Crystal record: Ti2Zn2NiCuAl2 (P-4m2)

This crystal was built from Ti2Pt2NiCuAl2 (P-4m2) by replacing Pt by Zn.

Structure relaxed by r2SCAN in our DFT code. Relaxed separately: the hybrid HSE06 (our DFT code) and PBEsol (our DFT code).

Computing times, on virtual CPUs of a shared AMD EPYC server
Method | k-points | One run
r2SCAN (our DFT code) | 9×9×6 | 64 s on 1 CPU
PBEsol (our DFT code) | 9×9×6 | 42 s on 1 CPU
MS-PBEl (VASP) | 9×9×6 | not given
LAK (VASP) | 9×9×6 | not given
HSE06 (our DFT code) | 7×7×5 | 58 s on 4 CPUs
One run is the wall time to compute the 8-atom cell from scratch, at fixed geometry with those k-points, plus any analysis of its bands, orbitals and charges, which differs between methods.

The properties listed below are for a state with no moment on Ni. The resistivity is only the part that phonons cause in a perfect, ordered crystal, by the Boltzmann equation with harmonic phonons and no thermal expansion. In tests, half of 74 compounds measured 1.1 to 2 times r2SCAN's value, or 1.2 to 2.1 times PBEsol's, in part from their defects. A quarter measured more, carbides often several times as much, and a few about a third less than was computed. The mean over directions is the inverse of the mean conductivity, and is near a polycrystal's value. HSE06 tends to make a metal's bands too wide and its moments too large, so a GGA is often nearer to measurement.

The crystal is tetragonal (P-4m2). Its primitive cell in extended XYZ format, in Å:
8
Lattice="4.2735 0 0 0 4.2735 0 0 0 6.0202" pbc="T T T"
Al 0 2.137 4.539
Al 2.137 0 1.481
Ti 0 2.137 1.482
Ti 2.137 0 4.538
Ni 0 0 0
Cu 2.137 2.137 3.01
Zn 2.137 2.137 0
Zn 0 0 3.01

Method | Formation energy (eV/atom) | Volume per atom (Å³) | Resistivity from phonons at 300 K (mean over directions), in μΩ cm | Bulk modulus (GPa)
r2SCAN | −0.334 | 13.74 | 47.2 | n/a
HSE06 | −0.295 | 13.89 | n/a | n/a
PBEsol | −0.324 | 13.58 | 47.7 | 140

It has no band gap in r2SCAN. It has none in HSE06 either.

At 0 K, r2SCAN finds no imaginary vibration in a supercell of 144 atoms, though the machine-learned potential SevenNet-l3i5 finds it unstable, with imaginary vibration in a supercell of 64 atoms (down to 33i cm⁻¹).